KAg3ZnC6N6 (P312)

KAg3ZnC6N6 was derived from KAg3CdC6N6 (P312) by replacing Cd by Zn.

How was it computed?
We optimised the atoms and lattice with plane-wave HSE06 in VASP, keeping the symmetry. We then ran G0W0@HSE06 (VASP) on the result.

Computing times, on virtual CPUs of a shared Intel Xeon server
Method | k-points | One run
HSE06 (VASP) | 3×3×2 | 4.6 min on 16 CPUs
r2SCAN (VASP) | 4×4×3 | 7.1 min on 2 CPUs
DSH (VASP) | 2×2×2 | 3.5 min on 8 CPUs
G0W0@HSE06 (VASP) | 2×2×2 | 34 min on 16 CPUs
evGW0@r2SCAN (VASP) | 2×2×2 | 25 min on 16 CPUs
One run is the wall time to compute the 17-atom cell from scratch, at fixed geometry with those k-points, plus any analysis of its bands, orbitals and charges, which differs between methods. One run of DSH (VASP) leaves out the run for its permittivity. Semilocal runs correct the energies, forces and stresses of HSE06 (VASP) for a coarse k-mesh, and a single run's time leaves them out.

The G0W0@HSE06 gap is rough, as its basis and k-mesh aren't fully converged. The formation energy's elemental references include diamond-cubic C. The HSE06 k-mesh is coarse, which can put its gap about 0.05 eV off.

Where are the atoms?
The crystal is trigonal (P312). Its primitive cell in POSCAR format:
KAg3ZnC6N6
1.0
3.5506 -6.1497 0
3.5506 6.1497 0
0 0 7.8651
C N K Ag Zn
6 6 1 3 1
Direct
0.3389 0.0084 0.2836
0.9916 0.3305 0.2836
0.6695 0.6611 0.2836
0.9916 0.6611 0.7164
0.6695 0.0084 0.7164
0.3389 0.3305 0.7164
0.0922 0.4215 0.1643
0.5785 0.6707 0.1643
0.3293 0.9078 0.1643
0.5785 0.9078 0.8357
0.3293 0.4215 0.8357
0.0922 0.6707 0.8357
0 0 0
0.8262 0.1738 0.5
0.8262 0.6525 0.5
0.3475 0.1738 0.5
0.3333 0.6667 0

What does the calculation predict?
Property | HSE06 | G0W0@HSE06
Band gap (eV) | 3.86 | 5.16
Formation energy (eV/atom) | 0.186 | n/a
Volume per atom (Å³) | 20.20 | n/a

In HSE06 the gap is direct; the conduction edge is mainly Ag p and N p. The self-consistent evGW0@r2SCAN in the program VASP gives a band gap of 5.12 eV. PBEsol in the program VASP disagrees on the volume per atom, giving 18.23 Å³. r2SCAN in the program VASP disagrees on the volume per atom, giving 18.54 Å³.

What is known of its stability?
At 0 K, the machine-learned potential SevenNet-0 finds no imaginary vibration at the zone centre. In HSE06 it is unstable against its elements.